Relaxed structures: Hf2ZrTiSe8

In Hf2ZrTiSe8, one Se atom in 16 (site 4 of 8) was replaced by Cl or Sb. All runs used one cell of 24 atoms, in which the atoms and the lattice relaxed.

Hf2ZrTiSe8 (P1), relaxed in optPBE-vdW (VASP):
24
Lattice="-1.5983 3.7458 6.2876 1.5985 3.7455 -6.2874 -13.039 -1.8732 0.0268" pbc="T T T"
Ti -5.337 1.88 -4.688
Se -0.49 3.745 -4.568
Se -4.105 3.743 -3.345
Hf -12.233 3.745 -3.117
Se -7.342 1.873 -3.048
Se -10.943 1.872 -1.684
Hf -6.113 -0.001 -1.546
Se -1.295 1.873 -1.466
Hf -6.113 3.744 -1.545
Se -1.295 5.618 -1.466
Se -4.89 1.873 -0.073
Se -4.89 5.618 -0.072
Zr -0.005 3.745 -0.003
Se -8.138 -0.003 0.21
Se -8.138 3.743 0.21
Se -11.748 -0.001 1.482
Se -11.748 3.745 1.482
Ti -6.935 1.88 1.6
Se -2.088 3.746 1.72
Se -5.703 3.743 2.942
Se -8.941 1.873 3.24
Hf -13.832 3.745 3.171
Se -12.541 1.872 4.603
Zr -1.603 3.746 6.284

Hf2ZrTiSe8 (P1), relaxed in HSE06+D3(BJ) (our DFT code):
24
Lattice="-1.56 3.6559 6.147 1.5621 3.6624 -6.1503 -12.3037 -1.8332 0.1368" pbc="T T T"
Ti -4.981 1.83 -4.542
Se -0.498 3.66 -4.476
Se -3.772 3.661 -3.218
Hf -11.513 -0.002 -2.934
Se -6.971 1.828 -2.944
Hf -11.512 3.657 -2.936
Hf -5.761 -0.001 -1.467
Se -10.229 1.827 -1.524
Hf -5.76 3.658 -1.469
Se -1.292 1.83 -1.439
Se -1.291 5.489 -1.441
Zr -0.01 0.001 -0.002
Se -4.55 1.829 0.002
Zr -0.009 3.66 -0.004
Se -4.548 5.488 0.001
Se -7.751 -0.003 0.277
Se -7.75 3.656 0.275
Se -11.023 -0.003 1.555
Ti -6.542 1.827 1.607
Se -11.022 3.657 1.553
Se -2.059 3.656 1.673
Se -5.333 3.657 2.93
Se -8.532 1.825 3.205
Se -11.79 1.824 4.625

Cl substituting for Se (site 4 of 8) in Hf2ZrTiSe8 (P1), 1 in 16, relaxed in r2SCAN+D3(BJ) (our DFT code):
24
Lattice="-1.5772 3.6929 6.2018 1.5772 3.6928 -6.2018 -12.7226 -1.8464 0.0628" pbc="T T T"
Cl -0.41 3.693 -4.476
Se -3.975 3.694 -3.274
Se -7.184 1.85 -2.987
Se -10.663 1.847 -1.651
Hf -5.974 -0.001 -1.515
Se -1.298 1.837 -1.467
Hf -5.961 3.694 -1.517
Se -1.298 5.549 -1.467
Se -4.753 1.843 -0.044
Zr -0.017 3.693 -0.008
Se -4.752 5.543 -0.046
Se -7.97 0.002 0.233
Se -7.964 3.693 0.232
Se -11.465 -0.015 1.504
Se -11.464 3.708 1.504
Ti -6.767 1.847 1.579
Ti -6.764 5.533 1.589
Se -2.085 3.693 1.701
Se -5.56 3.694 2.929
Hf -13.493 0.045 3.193
Se -8.764 1.843 3.216
Hf -13.493 3.648 3.193
Se -12.195 1.847 4.585
Zr -14.28 1.847 6.216

Cl substituting for Se (site 4 of 8) in Hf2ZrTiSe8 (P1), 1 in 16, relaxed in rVV10 (our DFT code) (doubtful: it relaxed to a cell whose proportions differ from the given one's by over 8%):
24
Lattice="-1.5959 3.7366 6.2694 1.5941 3.7353 -6.2691 -12.7487 -1.865 0.0932" pbc="T T T"
Ti -5.172 1.873 -4.578
Cl -0.42 3.734 -4.53
Se -3.946 3.728 -3.291
Se -7.212 1.875 -3.024
Se -10.655 1.869 -1.633
Se -1.329 1.858 -1.486
Hf -5.965 3.757 -1.519
Se -1.329 5.611 -1.485
Se -4.743 1.866 -0.008
Zr -0.02 3.735 -0.009
Se -4.721 5.611 -0.045
Se -8.015 0.008 0.246
Se -8.01 3.73 0.243
Se -11.467 -0.014 1.548
Ti -6.803 1.887 1.546
Se -11.467 3.753 1.548
Se -2.122 3.734 1.714
Se -5.552 3.741 2.978
Hf -13.527 0.05 3.259
Se -8.826 1.867 3.279
Hf -13.529 3.69 3.259
Se -12.204 1.87 4.672
Hf -7.58 3.719 4.758
Zr -14.33 1.87 6.313

Cl substituting for Se (site 4 of 8) in Hf2ZrTiSe8 (P1), 1 in 16, relaxed in optPBE-vdW (VASP):
24
Lattice="-1.5907 3.7263 6.2526 1.5894 3.7259 -6.2527 -13.0532 -1.8608 0.0057" pbc="T T T"
Ti -5.323 1.863 -4.599
Cl -0.419 3.725 -4.515
Se -4.109 3.72 -3.321
Se -7.361 1.868 -3.061
Se -10.967 1.864 -1.72
Hf -6.125 3.751 -1.557
Se -1.32 1.852 -1.481
Se -1.319 5.597 -1.481
Se -4.904 1.862 -0.052
Se -4.879 5.595 -0.095
Zr -0.016 3.725 -0.008
Se -8.163 0.01 0.197
Se -8.158 3.721 0.196
Se -11.774 -0.014 1.46
Ti -6.958 1.869 1.486
Se -11.775 3.742 1.459
Se -2.114 3.724 1.711
Se -5.706 3.734 2.933
Hf -13.83 0.049 3.161
Se -8.975 1.863 3.232
Hf -13.831 3.679 3.162
Se -12.51 1.865 4.567
Hf -7.727 3.707 4.697
Zr -14.624 1.864 6.207

Cl substituting for Se (site 4 of 8) in Hf2ZrTiSe8 (P1), 1 in 16, relaxed in HSE06+D3(BJ) (our DFT code):
24
Lattice="-1.552 3.6376 6.105 1.5494 3.633 -6.1029 -12.2998 -1.8132 0.1143" pbc="T T T"
Ti -4.998 1.823 -4.514
Cl -0.431 3.634 -4.417
Se -3.772 3.636 -3.194
Se -6.995 1.824 -2.933
Se -10.236 1.82 -1.553
Hf -5.772 0.002 -1.468
Hf -5.763 3.638 -1.466
Se -1.323 1.81 -1.448
Se -1.313 5.46 -1.448
Se -4.542 1.82 0.002
Zr -0.011 3.631 -0.007
Se -4.542 5.459 0
Se -7.767 0.003 0.261
Se -7.767 3.635 0.259
Se -11.027 -0.009 1.534
Se -11.017 3.65 1.535
Ti -6.552 1.83 1.58
Se -2.083 3.632 1.662
Se -5.331 3.637 2.908
Hf -13.061 0.047 3.194
Se -8.547 1.821 3.173
Hf -13.058 3.598 3.196
Se -11.735 1.818 4.582
Zr -13.833 1.822 6.175

Cl substituting for Se (site 4 of 8) in Hf2ZrTiSe8 (P1), 1 in 16, relaxed in rev-vdW-DF2 (CP2K):
24
Lattice="-1.5778 3.6931 6.1998 1.5769 3.6925 -6.1997 -12.7831 -1.845 0.0477" pbc="T T T"
Ti -5.211 1.85 -4.586
Cl -0.429 3.693 -4.473
Se -3.977 3.685 -3.27
Se -7.238 1.849 -3.007
Se -10.696 1.85 -1.66
Se -1.33 1.837 -1.478
Hf -5.989 3.7 -1.523
Se -1.332 5.55 -1.476
Se -4.747 5.543 -0.059
Se -4.758 1.841 -0.038
Zr -0.02 3.693 -0.01
Se -8.027 0 0.214
Se -8.022 3.686 0.212
Se -11.498 -0.011 1.498
Ti -6.804 1.858 1.542
Se -11.495 3.709 1.497
Se -2.115 3.695 1.695
Se -5.565 3.692 2.927
Hf -13.559 0.048 3.174
Se -8.827 1.842 3.213
Hf -13.553 3.653 3.177
Se -12.23 1.848 4.574
Hf -7.581 3.682 4.68
Zr -14.343 1.849 6.199

Sb substituting for Se (site 4 of 8) in Hf2ZrTiSe8 (P1), 1 in 16, relaxed in r2SCAN+D3(BJ) (our DFT code):
24
Lattice="-1.5661 3.708 6.2163 1.5631 3.7096 -6.218 -12.7322 -1.8493 0.0359" pbc="T T T"
Ti -5.21 1.906 -4.686
Sb -0.795 3.701 -4.58
Se -3.988 3.704 -3.327
Se -7.192 1.865 -3.011
Hf -11.892 3.726 -3.035
Se -10.642 1.855 -1.636
Hf -5.978 3.706 -1.547
Se -1.27 1.856 -1.433
Se -1.274 5.549 -1.434
Se -4.765 1.857 -0.082
Se -4.773 5.576 -0.073
Zr -12.735 1.854 0.05
Zr -12.694 5.563 0.05
Se -7.968 -0.004 0.215
Se -7.966 3.703 0.21
Se -11.43 0.003 1.489
Se -11.43 3.705 1.488
Ti -6.747 1.901 1.573
Se -2.044 3.702 1.724
Se -5.556 3.702 2.907
Se -8.752 1.854 3.197
Hf -13.456 3.691 3.183
Se -12.18 1.853 4.585
Hf -7.552 3.713 4.654

Sb substituting for Se (site 4 of 8) in Hf2ZrTiSe8 (P1), 1 in 16, relaxed in rVV10 (our DFT code) (doubtful: it relaxed to a cell whose proportions differ from the given one's by over 8%):
24
Lattice="-1.5852 3.7498 6.2865 1.5818 3.7517 -6.2885 -12.7963 -1.8695 0.0589" pbc="T T T"
Zr -11.163 1.879 -6.213
Ti -5.236 1.955 -4.745
Sb -0.809 3.743 -4.638
Se -3.988 3.737 -3.347
Se -7.256 1.882 -3.033
Hf -11.936 3.771 -3.045
Se -10.663 1.879 -1.624
Hf -6.016 3.737 -1.554
Se -1.291 1.877 -1.452
Se -1.295 5.615 -1.454
Se -4.771 1.877 -0.071
Se -4.783 5.635 -0.052
Zr -12.799 1.878 0.071
Se -8.041 -0.018 0.221
Se -8.037 3.735 0.22
Se -11.462 0.007 1.527
Se -11.461 3.748 1.526
Ti -6.788 1.947 1.614
Se -2.074 3.746 1.741
Se -5.566 3.727 2.962
Se -8.83 1.874 3.235
Hf -13.518 3.735 3.243
Se -12.218 1.875 4.666
Hf -7.603 3.754 4.713

Sb substituting for Se (site 4 of 8) in Hf2ZrTiSe8 (P1), 1 in 16, relaxed in optPBE-vdW (VASP):
24
Lattice="-1.5764 3.7342 6.2583 1.5745 3.7506 -6.2686 -13.0843 -1.8683 -0.0281" pbc="T T T"
Zr -11.463 1.879 -6.276
Ti -5.382 1.961 -4.794
Sb -0.829 3.732 -4.625
Se -4.137 3.737 -3.382
Se -7.398 1.88 -3.064
Hf -12.233 3.761 -3.128
Se -10.964 1.872 -1.712
Hf -6.159 3.725 -1.599
Se -1.3 5.597 -1.454
Se -1.289 1.871 -1.445
Se -4.911 1.878 -0.13
Se -4.926 5.626 -0.105
Zr -13.086 1.869 -0.017
Se -8.178 -0.021 0.167
Se -8.169 3.729 0.172
Se -11.756 -0.001 1.438
Se -11.755 3.734 1.432
Ti -6.916 1.946 1.583
Se -2.067 3.73 1.732
Se -5.701 3.716 2.906
Hf -13.806 3.718 3.138
Se -8.956 1.868 3.171
Se -12.513 1.857 4.558
Hf -7.735 3.747 4.651

Sb substituting for Se (site 4 of 8) in Hf2ZrTiSe8 (P1), 1 in 16, relaxed in HSE06+D3(BJ) (our DFT code):
24
Lattice="-1.5327 3.639 6.1101 1.5395 3.6532 -6.1168 -12.3322 -1.8347 0.0795" pbc="T T T"
Zr -10.758 1.818 -6.028
Ti -5.003 1.836 -4.552
Sb -0.805 3.636 -4.528
Se -3.782 3.641 -3.249
Se -7.022 1.83 -2.961
Hf -11.503 3.656 -2.947
Hf -5.791 0.007 -1.511
Se -10.233 1.813 -1.549
Hf -5.772 3.634 -1.5
Se -1.289 1.829 -1.423
Se -1.292 5.46 -1.429
Se -4.549 1.815 -0.033
Se -4.562 5.477 -0.034
Zr -12.319 1.811 0.087
Se -7.773 -0.009 0.246
Se -7.761 3.632 0.232
Se -11.013 -0.005 1.501
Ti -6.58 1.831 1.545
Se -11.004 3.626 1.498
Se -2.046 3.641 1.675
Se -5.332 3.636 2.881
Se -8.537 1.806 3.153
Hf -13.036 3.612 3.167
Se -11.736 1.8 4.564

Sb substituting for Se (site 4 of 8) in Hf2ZrTiSe8 (P1), 1 in 16, relaxed in rev-vdW-DF2 (CP2K):
24
Lattice="-1.5653 3.7105 6.2106 1.563 3.7158 -6.2144 -12.8345 -1.8528 0.0097" pbc="T T T"
Ti -5.272 1.931 -4.716
Sb -0.825 3.701 -4.588
Se -4.023 3.708 -3.324
Hf -11.983 3.729 -3.061
Se -7.283 1.868 -3.017
Se -10.707 1.854 -1.659
Hf -6.04 0.012 -1.57
Hf -6.041 3.704 -1.557
Se -1.301 5.552 -1.45
Se -1.296 1.855 -1.447
Se -4.79 1.867 -0.1
Se -4.804 5.582 -0.075
Zr -12.829 1.853 0.019
Zr -12.79 5.566 0.019
Se -8.057 -0.014 0.187
Se -8.053 3.705 0.19
Se -11.495 -0.001 1.467
Se -11.494 3.705 1.465
Ti -6.801 1.926 1.584
Se -2.063 3.702 1.717
Se -5.576 3.694 2.909
Se -8.834 1.861 3.17
Hf -13.546 3.685 3.153
Se -12.245 1.847 4.562
